Relaxed structures: Mn3CuAl4

Biaxial strain was applied to Mn3CuAl4 in the (001) plane. Positive strain is tensile. Indices refer to the conventional cell of the ordered crystal (Pmmm). On the cubic axes of the simpler crystal in which Mn and Cu aren't told apart, (001) is of the type {110}. The atoms and the rest of the lattice relaxed, so that the only stress is the imposed one.

Mn3CuAl4 (Pmmm), -2.4% biaxial strain in the (001) plane, spin-polarized, relaxed in PBEsol (VASP):
{"group": "Pmmm", "cell": {"a": 2.781, "b": 4.076, "c": 8.47}, "sites": [["Al", "1f", 0.5, 0.5, 0], ["Al", "1h", 0.5, 0.5, 0.5], ["Al", "2s", 0.5, 0, 0.2469], ["Cu", "1c", 0, 0, 0.5], ["Mn", "1a", 0, 0, 0], ["Mn", "2r", 0, 0.5, 0.2498]]}

Mn3CuAl4 (Pmmm), -1.2% biaxial strain in the (001) plane, spin-polarized, relaxed in PBEsol (VASP):
{"group": "Pmmm", "cell": {"a": 2.815, "b": 4.126, "c": 8.42}, "sites": [["Al", "1f", 0.5, 0.5, 0], ["Al", "1h", 0.5, 0.5, 0.5], ["Al", "2s", 0.5, 0, 0.2471], ["Cu", "1c", 0, 0, 0.5], ["Mn", "1a", 0, 0, 0], ["Mn", "2r", 0, 0.5, 0.2495]]}

Mn3CuAl4 (Pmmm), +1.2% biaxial strain in the (001) plane, spin-polarized, relaxed in PBEsol (VASP):
{"group": "Pmmm", "cell": {"a": 2.884, "b": 4.226, "c": 8.311}, "sites": [["Al", "1f", 0.5, 0.5, 0], ["Al", "1h", 0.5, 0.5, 0.5], ["Al", "2s", 0.5, 0, 0.247], ["Cu", "1c", 0, 0, 0.5], ["Mn", "1a", 0, 0, 0], ["Mn", "2r", 0, 0.5, 0.2494]]}

Mn3CuAl4 (Pmmm), +2.4% biaxial strain in the (001) plane, spin-polarized, relaxed in PBEsol (VASP):
{"group": "Pmmm", "cell": {"a": 2.918, "b": 4.276, "c": 8.255}, "sites": [["Al", "1f", 0.5, 0.5, 0], ["Al", "1h", 0.5, 0.5, 0.5], ["Al", "2s", 0.5, 0, 0.2468], ["Cu", "1c", 0, 0, 0.5], ["Mn", "1a", 0, 0, 0], ["Mn", "2r", 0, 0.5, 0.2495]]}

Mn3CuAl4 (Pmmm), +2.4% biaxial strain in the (001) plane, other dimensions held, spin-polarized, relaxed in PBEsol (VASP):
{"group": "Pmmm", "cell": {"a": 2.918, "b": 4.276, "c": 8.367}, "sites": [["Al", "1f", 0.5, 0.5, 0], ["Al", "1h", 0.5, 0.5, 0.5], ["Al", "2s", 0.5, 0, 0.2485], ["Cu", "1c", 0, 0, 0.5], ["Mn", "1a", 0, 0, 0], ["Mn", "2r", 0, 0.5, 0.2481]]}
